Relaxed structures: Sc8P3S4O

In Sc8P3S4O, one S atom in 8 (site 1 of 2) was replaced by B, Te or I. All runs used one cell of 32 atoms, in which the atoms and the lattice relaxed.

B substituting for S (site 1 of 2) in Sc8P3S4O (R-3m), 1 in 8, relaxed in r2SCAN:
{"group": "R-3m", "cell": {"a": 7.34, "c": 36.631}, "sites": [["B", "3a", 0, 0, 0], ["O", "6c", 0, 0, 0.2334], ["P", "18h", 0.0012, 0.5006, 0.2502], ["S", "3b", 0, 0, 0.5], ["S", "9d", 0, 0.5, 0.5], ["S", "9e", 0, 0.5, 0], ["Sc", "6c", 0, 0, 0.1228], ["Sc", "6c", 0, 0, 0.3763], ["Sc", "18h", 0.0228, 0.5114, 0.8787], ["Sc", "18h", 0.0348, 0.5174, 0.6287]]}

B substituting for S (site 1 of 2) in Sc8P3S4O (R-3m), 1 in 8, relaxed in PBEsol:
{"group": "R-3m", "cell": {"a": 7.253, "c": 36.1}, "sites": [["B", "3a", 0, 0, 0], ["O", "6c", 0, 0, 0.2347], ["P", "18h", 0.0012, 0.5006, 0.2502], ["S", "3b", 0, 0, 0.5], ["S", "9d", 0, 0.5, 0.5], ["S", "9e", 0, 0.5, 0], ["Sc", "6c", 0, 0, 0.1233], ["Sc", "6c", 0, 0, 0.3758], ["Sc", "18h", 0.0226, 0.5113, 0.8786], ["Sc", "18h", 0.0303, 0.5152, 0.6284]]}

B substituting for S (site 1 of 2) in Sc8P3S4O (R-3m), 1 in 8, relaxed in HSE06:
{"group": "R-3m", "cell": {"a": 7.321, "c": 36.562}, "sites": [["B", "3a", 0, 0, 0], ["O", "6c", 0, 0, 0.2328], ["P", "18h", 0.0015, 0.5007, 0.2502], ["S", "3b", 0, 0, 0.5], ["S", "9d", 0, 0.5, 0.5], ["S", "9e", 0, 0.5, 0], ["Sc", "6c", 0, 0, 0.1226], ["Sc", "6c", 0, 0, 0.3762], ["Sc", "18h", 0.0231, 0.5115, 0.8787], ["Sc", "18h", 0.0364, 0.5182, 0.6289]]}

Te substituting for S (site 1 of 2) in Sc8P3S4O (R-3m), 1 in 8, relaxed in r2SCAN:
{"group": "R-3m", "cell": {"a": 7.351, "c": 36.437}, "sites": [["O", "6c", 0, 0, 0.2529], ["P", "18h", 0.0003, 0.5002, 0.2494], ["S", "3b", 0, 0, 0.5], ["S", "9d", 0, 0.5, 0.5], ["S", "9e", 0, 0.5, 0], ["Sc", "6c", 0, 0, 0.1236], ["Sc", "6c", 0, 0, 0.3768], ["Sc", "18h", 0.0019, 0.5009, 0.8765], ["Sc", "18h", 0.0308, 0.5154, 0.3815], ["Te", "3a", 0, 0, 0]]}

Te substituting for S (site 1 of 2) in Sc8P3S4O (R-3m), 1 in 8, relaxed in PBEsol:
{"group": "R-3m", "cell": {"a": 7.26, "c": 35.904}, "sites": [["O", "6c", 0, 0, 0.2494], ["P", "18h", 0, 0.5, 0.2496], ["S", "3b", 0, 0, 0.5], ["S", "9d", 0, 0.5, 0.5], ["S", "9e", 0, 0.5, 0], ["Sc", "6c", 0, 0, 0.1242], ["Sc", "6c", 0, 0, 0.3762], ["Sc", "18h", 0.0099, 0.5049, 0.877], ["Sc", "18h", 0.0342, 0.5171, 0.381], ["Te", "3a", 0, 0, 0]]}

Te substituting for S (site 1 of 2) in Sc8P3S4O (R-3m), 1 in 8, relaxed in HSE06 (doubtful: this method may have relaxed the cell to another structure than the given one):
{"group": "R-3m", "cell": {"a": 7.361, "c": 36.737}, "sites": [["O", "6c", 0, 0, 0.2632], ["P", "18h", 0.0003, 0.5002, 0.2492], ["S", "3b", 0, 0, 0.5], ["S", "9d", 0, 0.5, 0.5], ["S", "9e", 0, 0.5, 0], ["Sc", "6c", 0, 0, 0.1232], ["Sc", "6c", 0, 0, 0.377], ["Sc", "18h", 0.0185, 0.5092, 0.1266], ["Sc", "18h", 0.03, 0.515, 0.3812], ["Te", "3a", 0, 0, 0]]}

I substituting for S (site 1 of 2) in Sc8P3S4O (R-3m), 1 in 8, relaxed in r2SCAN:
{"group": "R-3m", "cell": {"a": 7.336, "c": 36.504}, "sites": [["I", "3a", 0, 0, 0], ["O", "6c", 0, 0, 0.2469], ["P", "18h", 0.0007, 0.5004, 0.7501], ["S", "3b", 0, 0, 0.5], ["S", "9d", 0, 0.5, 0.5], ["S", "9e", 0, 0.5, 0], ["Sc", "6c", 0, 0, 0.1233], ["Sc", "6c", 0, 0, 0.3767], ["Sc", "18h", 0.008, 0.504, 0.8774], ["Sc", "18h", 0.044, 0.522, 0.3825]]}

I substituting for S (site 1 of 2) in Sc8P3S4O (R-3m), 1 in 8, relaxed in PBEsol:
{"group": "R-3m", "cell": {"a": 7.255, "c": 35.986}, "sites": [["I", "3a", 0, 0, 0], ["O", "6c", 0, 0, 0.2466], ["P", "18h", 0.0011, 0.5005, 0.75], ["S", "3b", 0, 0, 0.5], ["S", "9d", 0, 0.5, 0.5], ["S", "9e", 0, 0.5, 0], ["Sc", "6c", 0, 0, 0.1239], ["Sc", "6c", 0, 0, 0.3761], ["Sc", "18h", 0.0105, 0.5052, 0.8772], ["Sc", "18h", 0.0454, 0.5227, 0.3821]]}

I substituting for S (site 1 of 2) in Sc8P3S4O (R-3m), 1 in 8, relaxed in HSE06:
{"group": "R-3m", "cell": {"a": 7.304, "c": 36.438}, "sites": [["I", "3a", 0, 0, 0], ["O", "6c", 0, 0, 0.2457], ["P", "18h", 0.0009, 0.5005, 0.75], ["S", "3b", 0, 0, 0.5], ["S", "9d", 0, 0.5, 0.5], ["S", "9e", 0, 0.5, 0], ["Sc", "6c", 0, 0, 0.1231], ["Sc", "6c", 0, 0, 0.3767], ["Sc", "18h", 0.0092, 0.5046, 0.8778], ["Sc", "18h", 0.0456, 0.5228, 0.3824]]}
